Relaxed structures: MoN

One point defect at a time was put into MoN: N vacancy (site 2 of 2); Mo vacancy (site 2 of 2); O interstitial. The perfect cell has 32 atoms. Its lattice was held, and the atoms relaxed.

MoN (P63mc), relaxed in LDA (VASP):
{"group": "P6_3mc", "cell": {"a": 5.66, "c": 5.597}, "sites": [["Mo", "2a", 0, 0, 0.486], ["Mo", "6c", 0.0205, 0.5103, 0.9923], ["N", "2b", "1/3", "2/3", 0.7222], ["N", "6c", 0.1666, 0.3332, 0.2473]]}

A neutral N vacancy (site 2 of 2) in MoN (P63mc), 32-atom cell, relaxed in LDA (VASP):
{"group": "P3m1", "cell": {"a": 5.66, "c": 11.194}, "sites": [["Mo", "1a", 0, 0, 0.2443], ["Mo", "1a", 0, 0, 0.4953], ["Mo", "1a", 0, 0, 0.745], ["Mo", "1a", 0, 0, 0.9957], ["Mo", "3d", 0.0003, 0.5002, 0.2471], ["Mo", "3d", 0.0119, 0.506, 0.9942], ["Mo", "3d", 0.0126, 0.5063, 0.4965], ["Mo", "3d", 0.5054, 0.0108, 0.7452], ["N", "1b", "1/3", "2/3", 0.366], ["N", "1b", "1/3", "2/3", 0.8685], ["N", "1c", "2/3", "1/3", 0.6153], ["N", "3d", 0.1661, 0.3322, 0.6226], ["N", "3d", 0.1661, 0.3323, 0.121], ["N", "3d", 0.3343, 0.1671, 0.8726], ["N", "3d", 0.3349, 0.1674, 0.3717]]}

A neutral Mo vacancy (site 2 of 2) in MoN (P63mc), 32-atom cell, relaxed in LDA (VASP):
{"group": "P3m1", "cell": {"a": 5.66, "c": 11.194}, "sites": [["Mo", "1b", "1/3", "2/3", 0.0042], ["Mo", "1b", "1/3", "2/3", 0.483], ["Mo", "1b", "1/3", "2/3", 0.743], ["Mo", "3d", 0.3129, 0.1564, 0.2462], ["Mo", "3d", 0.313, 0.1565, 0.747], ["Mo", "3d", 0.3487, 0.1743, 0.4951], ["Mo", "3d", 0.3529, 0.1764, 0.9981], ["N", "1a", 0, 0, 0.1133], ["N", "1a", 0, 0, 0.6124], ["N", "1c", "2/3", "1/3", 0.3622], ["N", "1c", "2/3", "1/3", 0.862], ["N", "3d", 0.001, 0.5005, 0.6223], ["N", "3d", 0.1661, 0.3321, 0.3705], ["N", "3d", 0.1672, 0.3344, 0.8737], ["N", "3d", 0.5034, 0.0068, 0.1242]]}

A neutral O interstitial in MoN (P63mc), 32-atom cell, relaxed in LDA (VASP):
{"group": "P3m1", "cell": {"a": 5.66, "c": 11.194}, "sites": [["Mo", "1a", 0, 0, 0.2415], ["Mo", "1a", 0, 0, 0.497], ["Mo", "1a", 0, 0, 0.7442], ["Mo", "1a", 0, 0, 0.9817], ["Mo", "3d", 0.0186, 0.5093, 0.747], ["Mo", "3d", 0.5085, 0.017, 0.9964], ["Mo", "3d", 0.5092, 0.0185, 0.502], ["Mo", "3d", 0.5112, 0.0224, 0.2538], ["N", "1b", "1/3", "2/3", 0.399], ["N", "1b", "1/3", "2/3", 0.8794], ["N", "1c", "2/3", "1/3", 0.1261], ["N", "1c", "2/3", "1/3", 0.6343], ["N", "3d", 0.1478, 0.2956, 0.1002], ["N", "3d", 0.1661, 0.3323, 0.6186], ["N", "3d", 0.3359, 0.1679, 0.3706], ["N", "3d", 0.3406, 0.1703, 0.8629], ["O", "1b", "1/3", "2/3", 0.1935]]}
